Relaxed structures: Ba2ScAuO6

In Ba2ScAuO6, every O atom was replaced by S or Se. Each began in the structure of Ba2ScAuO6, and the atoms and the lattice relaxed within its symmetry.

Ba2ScAuO6 (Fm-3m), relaxed in r2SCAN (VASP):
{"group": "Fm-3m", "cell": {"a": 8.204}, "sites": [["Au", "4a", 0, 0, 0], ["Ba", "8c", 0.25, 0.25, 0.25], ["O", "24e", 0, 0, 0.245], ["Sc", "4b", 0, 0, 0.5]]}

Ba2ScAuO6 (Fm-3m), relaxed in PBEsol (Quantum ESPRESSO):
{"group": "Fm-3m", "cell": {"a": 8.152}, "sites": [["Au", "4a", 0, 0, 0], ["Ba", "8c", 0.25, 0.25, 0.25], ["O", "24e", 0, 0, 0.2455], ["Sc", "4b", 0, 0, 0.5]]}

Ba2ScAuS6 (Fm-3m), unstable to distortion according to a learned potential, relaxed in PBEsol (Quantum ESPRESSO):
{"group": "Fm-3m", "cell": {"a": 9.745}, "sites": [["Au", "4a", 0, 0, 0], ["Ba", "8c", 0.25, 0.25, 0.25], ["S", "24e", 0, 0, 0.2463], ["Sc", "4b", 0, 0, 0.5]]}

Ba2ScAuSe6 (Fm-3m), unstable to distortion according to a learned potential, relaxed in PBEsol (Quantum ESPRESSO):
{"group": "Fm-3m", "cell": {"a": 10.24}, "sites": [["Au", "4a", 0, 0, 0], ["Ba", "8c", 0.25, 0.25, 0.25], ["Sc", "4b", 0, 0, 0.5], ["Se", "24e", 0, 0, 0.2478]]}
